RhCo5Ni4 (P3m1)

RhCo5Ni4 was modelled from IrCo5Ni4 (P3m1; itself made from Co by substitution) by replacing Ir by Rh.

VASP relaxed the cell in r2SCAN, with PBE PAW potentials (Co, Ni, Rh_pv), a 450 eV cutoff, Gaussian smearing of 0.1 eV. A copy was also relaxed with PBEsol (VASP) and the machine-learned potential SevenNet-0.

Computing times, on virtual CPUs of a shared Intel Xeon server
Method | k-points | One run
r2SCAN (VASP) | 13×13×2 | 4.2 min on 16 CPUs
PBEsol (VASP) | 13×13×2 | 2.8 min on 6 CPUs
SevenNet-0 | n/a | under 1 s on 1 CPU
One run is the wall time to compute the 10-atom cell from scratch, at fixed geometry with those k-points, plus any analysis of its bands, orbitals and charges, which differs between methods.

r2SCAN tends to overstate a metal's moments. The density of states is a broadened average over interpolated bands, and can be 20% or more from the value at the Fermi level itself. The spins were started parallel, and another order may lie lower.

The crystal is trigonal (P3m1). Its primitive cell in fractional coordinates:
a, b, c = 2.518, 2.518, 20.185 Å; α, β, γ = 90°, 90°, 120°
Co 0.6667 0.3333 0.0485
Co 0 0 0.1499
Co 0.6667 0.3333 0.2458
Co 0.6667 0.3333 0.6559
Co 0 0 0.9525
Ni 0 0 0.3444
Ni 0.6667 0.3333 0.4439
Ni 0 0 0.754
Ni 0.6667 0.3333 0.8538
Rh 0 0 0.5511

Property | Method and value
Formation energy (eV/atom) | r2SCAN gives 0.024, PBEsol gives 0.037, SevenNet-0 gives 0.067
Spin moment per atom (μB) | r2SCAN gives 1.28, PBEsol gives 1.14
Volume per atom (Å³) | r2SCAN gives 11.09, PBEsol gives 10.82, SevenNet-0 gives 11.46
Bulk modulus (GPa) | SevenNet-0 gives 212
Density of states at E_F (states/eV per atom) | r2SCAN gives 0.80, PBEsol gives 1.10

It has no band gap in r2SCAN, and the states at the Fermi level are mainly Ni d and Co d.

At 0 K, SevenNet-0 finds no imaginary vibration at the zone centre. In r2SCAN it is unstable against its elements.